Ta2VN3 (P-62m)

This crystal was built from Ta2NbN3 (P-62m; itself made from TaN by substitution) by replacing Nb by V.

Method
Structure relaxed by PBE in the program VASP. Relaxed separately: the machine-learned potential MACE-MPA-0.

Computing times, on virtual CPUs of a shared server
Method | k-points | One run
PBE (VASP) | 8×8×12 | 66 s on 1 CPU
MACE-MPA-0 | n/a | under 1 s on 1 CPU
One run is the wall time to compute the 6-atom cell from scratch, at fixed geometry with those k-points, plus any analysis of its bands, orbitals and charges, which differs between methods.

The plasma energy is the unscreened one, from the bands' slopes on the Fermi surface, which was sampled on a fine grid of its own, and not on the k-mesh. It is not the plasmon's energy, which is shifted by transitions between bands. Among metals that have been measured, Drude fits to optical data mostly come within 10% of such values for simple and noble metals. They are up to about 40% lower for transition metals and their compounds, and lower still for strongly correlated ones. The mean over directions is a root mean square. Spin-orbit coupling can matter with Ta: in tests on metals with 5d elements, it lowered the plasma energy by 5% typically and 17% at most. The product ρλ of resistivity and mean free path follows from the Fermi surface alone, which was sampled on a fine grid of its own, and not on the k-mesh. It assumes one mean free path λ for all electrons, and gives neither ρ nor λ by itself. The smaller it is, the less resistivity a thin film's or wire's surfaces add. As a guide to real films it is rough: among metals that have been measured, fits to resistivity against thickness match it for some, and are larger for most, at times tenfold. The mean over directions is a harmonic one. Spin-orbit coupling can matter with Ta: in tests on W and Pt, it raised ρλ by 10 to 25%.

Structure
{"space_group": "P-62m (No. 189)", "abc_angstrom": [5.133, 5.133, 2.889], "angles": [90, 90, 120], "sites": [["N", "3f", 0, 0.377, 0], ["V", "1a", 0, 0, 0], ["Ta", "2d", 0.3333, 0.6667, 0.5]]}

Properties
Formation energy (eV/atom): PBE gives −1.138, MACE-MPA-0 gives −0.970
Volume per atom (Å³): PBE gives 10.99, MACE-MPA-0 gives 10.75
Drude plasma energy (mean over directions), in eV: PBE gives 2.85
Resistivity times mean free path, ρλ (mean over directions), in 10⁻¹⁶ Ω m²: PBE gives 26.5

It has no band gap in PBE, and the states at the Fermi level are mainly V d and Ta d.

Stability
At 0 K, MACE-MPA-0 finds it unstable, with imaginary vibration in a supercell of 48 atoms (down to 145i cm⁻¹).